Relaxed structures: RbPbSbCl6

In RbPbSbCl6, a fraction x of the Cl atoms was replaced by Br. Every composition used one cell of 9 atoms with 6 of these sites, and the atoms and the lattice relaxed.

RbPbSbCl6 (P312), relaxed in HSE06 (our DFT code):
{"group": "P312", "cell": {"a": 7.302, "c": 7.152}, "sites": [["Cl", "6l", 0.3808, 0.0249, 0.2835], ["Pb", "1d", "1/3", "2/3", 0.5], ["Rb", "1a", 0, 0, 0], ["Sb", "1f", "2/3", "1/3", 0.5]]}

RbPbSbCl6 (P312), relaxed in vdW-DF3-opt1 (Quantum ESPRESSO, second run):
{"group": "P312", "cell": {"a": 7.235, "c": 6.607}, "sites": [["Cl", "6l", 0.3851, 0.0218, 0.2612], ["Pb", "1d", "1/3", "2/3", 0.5], ["Rb", "1a", 0, 0, 0], ["Sb", "1f", "2/3", "1/3", 0.5]]}

RbPbSbCl6 (P312), relaxed in LDA (CP2K) (doubtful: it relaxed to a cell whose proportions differ from the given one's by over 8%):
{"group": "P312", "cell": {"a": 7.157, "c": 6.443}, "sites": [["Cl", "6l", 0.3887, 0.0194, 0.2543], ["Pb", "1d", "1/3", "2/3", 0.5], ["Rb", "1a", 0, 0, 0], ["Sb", "1f", "2/3", "1/3", 0.5]]}

RbPbSbBr2Cl4 (C2), relaxed in PBEsol (our DFT code):
{"group": "C2", "cell": {"a": 7.395, "b": 12.423, "c": 7.145, "beta": 92.77}, "sites": [["Br", "4c", 0.2191, 0.1829, 0.7513], ["Cl", "4c", 0.1485, 0.5136, 0.709], ["Cl", "4c", 0.1823, 0.8124, 0.7129], ["Pb", "2b", 0, 0.3332, 0.5], ["Rb", "2a", 0, 0.9799, 0], ["Sb", "2b", 0, 0.6693, 0.5]]}

RbPbSbBr2Cl4 (C2), relaxed in r2SCAN (our DFT code):
{"group": "C2", "cell": {"a": 7.494, "b": 12.454, "c": 7.193, "beta": 93.13}, "sites": [["Br", "4c", 0.223, 0.1818, 0.7526], ["Cl", "4c", 0.1509, 0.5139, 0.7065], ["Cl", "4c", 0.1835, 0.8139, 0.7109], ["Pb", "2b", 0, 0.3321, 0.5], ["Rb", "2a", 0, 0.9791, 0], ["Sb", "2b", 0, 0.6698, 0.5]]}

RbPbSbBr2Cl4 (C2), relaxed in vdW-DF3-opt1 (Quantum ESPRESSO, second run):
{"group": "C2", "cell": {"a": 7.496, "b": 12.197, "c": 6.885, "beta": 93.49}, "sites": [["Br", "4c", 0.23, 0.1836, 0.7694], ["Cl", "4c", 0.1479, 0.5112, 0.7179], ["Cl", "4c", 0.1889, 0.8151, 0.72], ["Pb", "2b", 0, 0.3286, 0.5], ["Rb", "2a", 0, 0.9812, 0], ["Sb", "2b", 0, 0.6703, 0.5]]}

RbPbSbBr4Cl2 (C2), relaxed in PBEsol (our DFT code):
{"group": "C2", "cell": {"a": 7.292, "b": 12.957, "c": 7.27, "beta": 92.41}, "sites": [["Br", "4c", 0.1152, 0.492, 0.2621], ["Br", "4c", 0.1543, 0.1917, 0.2628], ["Cl", "4c", 0.189, 0.8236, 0.2977], ["Pb", "2b", 0, 0.6677, 0.5], ["Rb", "2a", 0, 0.9822, 0], ["Sb", "2b", 0, 0.3353, 0.5]]}

RbPbSbBr4Cl2 (C2), relaxed in r2SCAN (our DFT code):
{"group": "C2", "cell": {"a": 7.356, "b": 13.076, "c": 7.329, "beta": 92.34}, "sites": [["Br", "4c", 0.1186, 0.4919, 0.2645], ["Br", "4c", 0.153, 0.1912, 0.2641], ["Cl", "4c", 0.1897, 0.8243, 0.2991], ["Pb", "2b", 0, 0.6679, 0.5], ["Rb", "2a", 0, 0.9821, 0], ["Sb", "2b", 0, 0.3353, 0.5]]}

RbPbSbBr4Cl2 (C2), relaxed in vdW-DF3-opt1 (Quantum ESPRESSO, second run):
{"group": "C2", "cell": {"a": 7.391, "b": 12.876, "c": 6.908, "beta": 91.46}, "sites": [["Br", "4c", 0.1195, 0.493, 0.2534], ["Br", "4c", 0.1655, 0.1932, 0.2443], ["Cl", "4c", 0.1987, 0.8207, 0.281], ["Pb", "2b", 0, 0.6699, 0.5], ["Rb", "2a", 0, 0.9828, 0], ["Sb", "2b", 0, 0.3335, 0.5]]}

RbPbSbBr4Cl2 (C2), relaxed in LDA (CP2K) (doubtful: it relaxed to a cell whose proportions differ from the given one's by over 8%):
{"group": "C2", "cell": {"a": 7.306, "b": 12.783, "c": 6.732, "beta": 91.46}, "sites": [["Br", "4c", 0.1142, 0.4936, 0.2477], ["Br", "4c", 0.1703, 0.1958, 0.2358], ["Cl", "4c", 0.1983, 0.8173, 0.275], ["Pb", "2b", 0, 0.6702, 0.5], ["Rb", "2a", 0, 0.9833, 0], ["Sb", "2b", 0, 0.3332, 0.5]]}

RbPbSbBr5Cl (P1), relaxed in PBEsol (our DFT code):
9
Lattice="7.445 -0.0609 0.0733 -3.7752 6.4847 -0.1494 0.0728 -0.1288 7.3036" pbc="T T T"
Br 2.767 -0.01 2.044
Br 5.983 2.195 1.99
Br 2.455 3.9 1.95
Pb 0 4.244 3.618
Sb 3.737 2.076 3.67
Cl 4.948 3.914 5.138
Br 4.72 0.112 5.413
Br 1.52 2.32 5.383
Rb 3.805 6.179 7.154

RbPbSbBr5Cl (P1), relaxed in r2SCAN (our DFT code):
9
Lattice="7.5101 -0.0679 0.0793 -3.8138 6.5604 -0.157 0.079 -0.1347 7.3468" pbc="T T T"
Br 6.048 2.196 2.016
Br 2.493 3.967 1.978
Br 2.767 -0.026 2.068
Pb 0.001 4.295 3.616
Sb 3.77 2.094 3.704
Cl 4.976 3.931 5.164
Br 4.771 0.126 5.44
Br 1.536 2.337 5.409
Rb 3.838 6.241 7.187

RbPbSbBr6 (P312), relaxed in PBEsol (our DFT code):
{"group": "P312", "cell": {"a": 7.507, "c": 7.355}, "sites": [["Br", "6l", 0.3813, 0.0206, 0.2718], ["Pb", "1d", "1/3", "2/3", 0.5], ["Rb", "1a", 0, 0, 0], ["Sb", "1f", "2/3", "1/3", 0.5]]}

RbPbSbBr6 (P312), relaxed in r2SCAN (our DFT code):
{"group": "P312", "cell": {"a": 7.586, "c": 7.39}, "sites": [["Br", "6l", 0.3802, 0.0214, 0.2729], ["Pb", "1d", "1/3", "2/3", 0.5], ["Rb", "1a", 0, 0, 0], ["Sb", "1f", "2/3", "1/3", 0.5]]}

RbPbSbBr6 (P312), relaxed in vdW-DF3-opt1 (Quantum ESPRESSO, second run):
{"group": "P312", "cell": {"a": 7.537, "c": 6.971}, "sites": [["Br", "6l", 0.3857, 0.0192, 0.2559], ["Pb", "1d", "1/3", "2/3", 0.5], ["Rb", "1a", 0, 0, 0], ["Sb", "1f", "2/3", "1/3", 0.5]]}

RbPbSbBr6 (P312), relaxed in LDA (CP2K) (doubtful: it relaxed to a cell whose proportions differ from the given one's by over 8%):
{"group": "P312", "cell": {"a": 7.472, "c": 6.784}, "sites": [["Br", "6l", 0.39, 0.0168, 0.249], ["Pb", "1d", "1/3", "2/3", 0.5], ["Rb", "1a", 0, 0, 0], ["Sb", "1f", "2/3", "1/3", 0.5]]}
